SmFe5In (P63/mmc)

The starting structure is that of LaNi5In (P63/mmc), with La replaced by Sm, and Ni replaced by Fe.

Method
VASP relaxed the atoms and the lattice in PBE, with PBE PAW potentials (Fe_pv, In_d, Sm_3), a 520 eV cutoff, Gaussian smearing of 0.1 eV and 6×6×2 k-points along the computed cell's own vectors. The spins are collinear and spin–orbit coupling is left out, so no moment has an orbital part. An atom's moment is the part within a sphere round it, so the atoms' moments needn't add up to the cell's. In a test, such moments on V to Ni lay typically 0.2 to 0.4 μB from measured ordered moments.

Computing times, on virtual CPUs of a shared server
Method | k-points | Work | Runs | Total CPU time
PBE (VASP) | 6×6×2 | 1 cell of 28 atoms, relaxed | 2 | 3.7 h
A total includes any relaxation, mostly from another method's geometry, and further runs for band edges, spin states, other properties or references, whose cells and meshes can differ.

The 4f electrons of Sm are frozen in the core, as in Sm³⁺, so no computed moment includes theirs. By Hund's rules the free ion has 0.71 μB, from spin and orbit together, and a crystal's field can lower that. The PBE formation energy is against the pure elements, each relaxed by the same method, and has no fitted corrections. In a test on known compounds, such values lay typically 0.05 eV per atom from measured enthalpies, and over 0.18 in one case of ten. It doesn't show whether the crystal is stable against other compounds.

Results
Net spin moment of the 28-atom cell, without the 4f electrons of Sm: PBE gives 41.86 μB
Formation energy: PBE gives −0.017 eV/atom
Volume: PBE gives 15.57 Å³ per atom

In PBE the state given has parallel spins, and no gap or one of under 0.1 eV. Its spins started with sizes of 3 μB on Fe. The crystal was relaxed from a start with parallel spins. No other order was tried, so the true one is left open. The relaxation kept the symmetry of the atoms and their starting spins. Any distortions of under 0.02 Å were then averaged out.

Structure
The crystal is hexagonal (P63/mmc). Its 28-atom cell in POSCAR format:
SmFe5In
1.0
5.007 0 0
-2.5035 4.3362 0
0 0 20.0826
Fe In Sm
20 4 4
Direct
0.6667 0.3333 0.5543
0.3333 0.6667 0.4457
0.3333 0.6667 0.0543
0.6667 0.3333 0.9457
0 0 0.75
0 0 0.25
0.6667 0.3333 0.75
0.3333 0.6667 0.25
0.33 0.165 0.6485
0.67 0.835 0.3515
0.835 0.165 0.6485
0.67 0.835 0.1485
0.165 0.835 0.3515
0.33 0.165 0.8515
0.835 0.67 0.6485
0.165 0.835 0.1485
0.165 0.33 0.3515
0.835 0.165 0.8515
0.165 0.33 0.1485
0.835 0.67 0.8515
0.6667 0.3333 0.0834
0.3333 0.6667 0.9166
0.3333 0.6667 0.5834
0.6667 0.3333 0.4166
0.6667 0.3333 0.25
0.3333 0.6667 0.75
0 0 0.5
0 0 0

Spin moments in μB, without the 4f electrons of Sm, in the same order of atoms:
PBE: 2.13 2.13 2.13 2.13 2.32 2.32 2.45 2.45 2.21 2.21 2.21 2.21 2.21 2.21 2.21 2.21 2.21 2.21 2.21 2.21 −0.11 −0.11 −0.11 −0.11 −0.24 −0.24 −0.27 −0.27